Relaxed structures: Ag2CdSiSeTe3

Films of Ag2CdSiSeTe3 with (010) faces were cut to different thicknesses. Each has the bulk's composition, and bare surfaces. Indices refer to the conventional cell of the ordered crystal (Cm). The in-plane lattice was held at the bulk's, and all atoms relaxed.

Ag2CdSiSeTe3 (Cm), relaxed in PBEsol:
{"group": "Cm", "cell": {"a": 8.647, "b": 8.751, "c": 7.456, "beta": 124.64}, "sites": [["Ag", "4b", 0.4934, 0.2642, 0.0007], ["Cd", "2a", 0.4951, 0, 0.4823], ["Se", "2a", 0.1127, 0, 0.2565], ["Si", "2a", 0.0063, 0, 0.4796], ["Te", "2a", 0.1485, 0.5, 0.23], ["Te", "4b", 0.1145, 0.2286, 0.7318]]}

The (010) surface of Ag2CdSiSeTe3 (Cm), 4.4 Å film, relaxed in HSE06:
8
Lattice="7.7005 -0.0701 0 -2.6183 7.1389 0 0 0 17.1319" pbc="T T F"
Te 2.803 1.459 6.522
Ag 2.015 3.982 7.168
Si 3.836 0.333 8.566
Cd 0.791 1.072 8.566
Se 0.27 5.37 8.566
Te 3.589 6.616 8.566
Ag 2.015 3.982 9.964
Te 2.803 1.459 10.61

The (010) surface of Ag2CdSiSeTe3 (Cm), 4.4 Å film, relaxed in PBEsol:
8
Lattice="7.5548 -0.0026 0 -2.5073 7.022 0 0 0 17.1319" pbc="T T F"
Te 2.81 1.468 6.485
Ag 1.879 3.845 7.206
Si 3.831 0.393 8.566
Cd 0.802 1.211 8.566
Se 0.302 5.324 8.566
Te 3.679 6.556 8.566
Ag 1.879 3.845 9.926
Te 2.81 1.468 10.647

The (010) surface of Ag2CdSiSeTe3 (Cm), 4.4 Å film, relaxed in r2SCAN:
8
Lattice="7.6734 -0.0507 0 -2.5913 7.115 0 0 0 17.1319" pbc="T T F"
Te 2.851 1.445 6.487
Ag 1.898 3.86 7.194
Si 3.869 0.349 8.566
Cd 0.796 1.259 8.566
Se 0.291 5.36 8.566
Te 3.667 6.682 8.566
Ag 1.898 3.86 9.938
Te 2.851 1.445 10.645

The (010) surface of Ag2CdSiSeTe3 (Cm), 8.8 Å film, relaxed in HSE06:
16
Lattice="7.7005 -0.0701 0 -2.6183 7.1389 0 0 0 21.5116" pbc="T T F"
Te 2.603 0.533 6.366
Ag 2.163 2.977 7.243
Te 6.346 0.656 8.105
Si 3.869 0.009 8.393
Se 1.341 4.806 8.788
Cd -0.928 3.302 9.102
Ag 0.05 0.309 10.463
Te 2.757 1.008 10.455
Ag 2.591 3.843 11.048
Te 5.298 4.542 11.057
Cd 1.613 6.836 12.409
Se 6.5 1.202 12.724
Si -1.29 3.614 13.118
Te 1.187 4.261 13.407
Ag 4.704 6.512 14.268
Te 5.144 4.067 15.146

The (010) surface of Ag2CdSiSeTe3 (Cm), 8.8 Å film, relaxed in PBEsol:
16
Lattice="7.5548 -0.0026 0 -2.5073 7.022 0 0 0 21.5116" pbc="T T F"
Te 2.389 0.511 6.487
Ag 1.94 2.854 7.515
Te 6.269 0.656 8.017
Si 3.79 0.082 8.461
Se 1.415 4.779 8.983
Cd -0.756 3.134 9.153
Ag 0.152 0.431 10.327
Te 2.776 1.132 10.561
Te 5.3 4.642 10.951
Ag 2.676 3.941 11.184
Cd 1.768 6.644 12.358
Se 6.446 1.266 12.529
Si -1.241 3.594 13.051
Te 1.238 4.168 13.495
Ag 4.464 6.364 13.997
Te 4.913 4.02 15.025

The (010) surface of Ag2CdSiSeTe3 (Cm), 8.8 Å film, relaxed in r2SCAN:
16
Lattice="7.6734 -0.0507 0 -2.5913 7.115 0 0 0 21.5116" pbc="T T F"
Te 2.522 0.502 6.407
Ag 2.072 2.902 7.378
Te 6.324 0.648 8.041
Si 3.842 0.02 8.417
Se 1.371 4.802 8.874
Cd -0.862 3.223 9.132
Ag 0.105 0.43 10.372
Te 2.798 1.084 10.497
Te 5.339 4.616 11.015
Ag 2.646 3.963 11.139
Cd 1.679 6.755 12.379
Se 6.503 1.219 12.638
Si -1.29 3.603 13.095
Te 1.192 4.231 13.47
Ag 4.613 6.435 14.134
Te 5.063 4.035 15.105

The (010) surface of Ag2CdSiSeTe3 (Cm), 13.1 Å film, relaxed in HSE06:
24
Lattice="7.7005 -0.0701 0 -2.6183 7.1389 0 0 0 25.8913" pbc="T T F"
Te 2.639 0.475 6.375
Ag 2.223 2.944 7.138
Te 6.346 0.581 8.191
Si 1.243 7.092 8.429
Se 1.276 4.734 8.627
Cd -0.954 3.267 9.062
Te 2.727 0.819 10.531
Ag -0.056 0.336 10.622
Ag 2.619 3.583 10.636
Te 5.224 4.508 10.983
Cd 4 0.022 12.946
Se 6.522 1.169 12.946
Si -1.269 3.548 12.946
Te 1.165 4.265 12.946
Te 5.224 4.508 14.908
Ag -0.056 0.336 15.269
Ag 2.619 3.583 15.255
Te 2.727 0.819 15.36
Cd -0.954 3.267 16.829
Se 1.276 4.734 17.265
Si 1.243 7.092 17.462
Te 6.346 0.581 17.701
Ag 2.223 2.944 18.754
Te 2.639 0.475 19.516

The (010) surface of Ag2CdSiSeTe3 (Cm), 13.1 Å film, relaxed in PBEsol:
24
Lattice="7.5548 -0.0026 0 -2.5073 7.022 0 0 0 25.8913" pbc="T T F"
Te 2.474 0.45 6.444
Ag 2.11 2.827 7.362
Te 6.266 0.578 8.191
Si 1.259 7.019 8.476
Se 1.288 4.673 8.755
Cd -0.86 3.124 9.177
Ag -0.067 0.439 10.628
Te 2.666 0.881 10.594
Ag 2.692 3.588 10.658
Te 5.183 4.597 10.969
Cd 3.962 0.024 12.946
Se 6.441 1.197 12.946
Si -1.2 3.536 12.946
Te 1.26 4.195 12.946
Te 5.183 4.597 14.923
Ag 2.692 3.588 15.233
Ag -0.067 0.439 15.263
Te 2.666 0.881 15.298
Cd -0.86 3.124 16.715
Se 1.288 4.673 17.137
Si 1.259 7.019 17.415
Te 6.266 0.578 17.701
Ag 2.11 2.827 18.529
Te 2.474 0.45 19.447

The (010) surface of Ag2CdSiSeTe3 (Cm), 13.1 Å film, relaxed in r2SCAN:
24
Lattice="7.6734 -0.0507 0 -2.5913 7.115 0 0 0 25.8913" pbc="T T F"
Te 2.589 0.462 6.383
Ag 2.19 2.879 7.268
Te 6.328 0.568 8.165
Si 1.24 7.069 8.433
Se 1.265 4.72 8.674
Cd -0.933 3.203 9.111
Te 2.723 0.845 10.549
Ag -0.063 0.431 10.601
Ag 2.67 3.597 10.626
Te 5.231 4.567 10.976
Cd 4.007 0.002 12.946
Se 6.513 1.188 12.946
Si -1.25 3.56 12.946
Te 1.207 4.235 12.946
Te 5.231 4.567 14.916
Ag -0.063 0.431 15.29
Te 2.723 0.845 15.342
Ag 2.67 3.597 15.265
Cd -0.933 3.203 16.781
Se 1.265 4.72 17.217
Si 1.24 7.069 17.459
Te 6.328 0.568 17.726
Ag 2.19 2.879 18.624
Te 2.589 0.462 19.509

The (010) surface of Ag2CdSiSeTe3 (Cm), 17.5 Å film, relaxed in HSE06:
32
Lattice="7.7005 -0.0701 0 -2.6183 7.1389 0 0 0 30.271" pbc="T T F"
Te 2.59 0.431 6.357
Ag 2.17 2.896 7.143
Te 6.315 0.586 8.113
Si 1.227 7.056 8.394
Se 1.271 4.703 8.651
Cd -0.981 3.24 9.092
Ag -0.032 0.307 10.497
Te 2.726 0.814 10.49
Ag 2.641 3.583 10.671
Te 5.242 4.501 11.04
Se 6.51 1.127 12.811
Cd 3.997 -0.017 12.883
Si -1.251 3.498 12.99
Te 1.18 4.231 12.99
Ag 0.014 0.09 14.919
Te 5.245 4.362 14.994
Te 2.704 0.828 15.277
Ag 2.555 3.625 15.352
Te 6.34 0.627 17.281
Si 1.29 7.032 17.281
Cd -1.162 3.587 17.388
Se 1.35 4.732 17.46
Te 2.701 0.967 19.231
Ag 0.1 0.049 19.6
Ag 2.509 3.841 19.774
Te 5.267 4.348 19.781
Cd 1.561 6.774 21.179
Se 6.43 1.098 21.62
Si 6.386 3.452 21.877
Te 1.155 4.19 22.158
Ag 4.712 6.431 23.128
Te 5.131 3.965 23.914

The (010) surface of Ag2CdSiSeTe3 (Cm), 17.5 Å film, relaxed in PBEsol:
32
Lattice="7.5548 -0.0026 0 -2.5073 7.022 0 0 0 30.271" pbc="T T F"
Te 2.385 0.393 6.466
Ag 1.995 2.765 7.408
Te 6.218 0.578 8.103
Si 1.232 6.977 8.464
Se 1.306 4.642 8.844
Cd -0.868 3.083 9.2
Ag -0.038 0.404 10.484
Te 2.662 0.89 10.576
Ag 2.726 3.603 10.782
Te 5.226 4.584 11.028
Se 6.421 1.14 12.78
Cd 3.939 0 12.92
Si -1.183 3.461 12.995
Te 1.267 4.172 13.057
Ag 0.036 0.112 14.854
Te 5.166 4.395 15.006
Te 2.642 0.885 15.265
Ag 2.56 3.622 15.417
Te 6.298 0.659 17.214
Si 1.341 6.971 17.276
Cd -1.092 3.512 17.351
Se 1.39 4.652 17.491
Te 2.703 1.074 19.243
Ag 0.202 0.094 19.489
Te 5.186 4.4 19.695
Ag 2.486 3.913 19.787
Cd 1.656 6.593 21.071
Se 6.337 1.13 21.427
Si 6.263 3.465 21.807
Te 1.187 4.09 22.169
Ag 4.519 6.275 22.863
Te 4.909 3.902 23.805

The (010) surface of Ag2CdSiSeTe3 (Cm), 17.5 Å film, relaxed in r2SCAN:
32
Lattice="7.6734 -0.0507 0 -2.5913 7.115 0 0 0 30.271" pbc="T T F"
Te 2.507 0.395 6.379
Ag 2.095 2.816 7.271
Te 6.28 0.579 8.069
Si 1.213 7.025 8.402
Se 1.279 4.684 8.723
Cd -0.949 3.173 9.137
Ag -0.036 0.415 10.447
Te 2.721 0.848 10.513
Ag 2.708 3.609 10.704
Te 5.267 4.566 11.032
Se 6.499 1.14 12.782
Cd 1.405 7.088 12.893
Si -1.229 3.497 12.986
Te 1.222 4.207 13.017
Ag 0.024 0.1 14.875
Te 5.237 4.378 15
Te 2.696 0.846 15.271
Ag 2.565 3.632 15.396
Te 6.354 0.624 17.254
Si 1.312 7.03 17.285
Cd -1.136 3.555 17.378
Se 1.366 4.723 17.489
Te 2.726 1.034 19.239
Ag 0.167 0.076 19.567
Ag 2.505 3.947 19.824
Te 5.262 4.38 19.758
Cd 1.592 6.705 21.135
Se 6.411 1.101 21.548
Si 6.346 3.443 21.869
Te 1.147 4.162 22.202
Ag 4.636 6.348 23
Te 5.048 3.927 23.892
